Relaxed structures: SnGe

In SnGe, every Sn atom was replaced by Si, Ta, Pt or Pb. Each began in the structure of SnGe, and the atoms and the lattice relaxed within its symmetry.

SiGe (R-3m), relaxed in LDA (GPAW):
{"group": "R-3m", "cell": {"a": 3.897, "c": 19.11}, "sites": [["Ge", "6c", 0, 0, 0.189], ["Si", "6c", 0, 0, 0.314]]}

PtGe (R-3m), unstable to distortion according to a learned potential, relaxed in LDA (GPAW):
{"group": "R-3m", "cell": {"a": 4.257, "c": 15.512}, "sites": [["Ge", "6c", 0, 0, 0.1884], ["Pt", "6c", 0, 0, 0.34]]}

PbGe (R-3m), relaxed in LDA (GPAW):
{"group": "R-3m", "cell": {"a": 3.427, "c": 30.657}, "sites": [["Ge", "6c", 0, 0, 0.191], ["Pb", "6c", 0, 0, 0.2828]]}

PtGe (R-3m), held on the lattice of SnGe, relaxed in LDA (GPAW):
{"group": "R-3m", "cell": {"a": 4.266, "c": 21.252}, "sites": [["Ge", "6c", 0, 0, 0.2007], ["Pt", "6c", 0, 0, 0.3133]]}
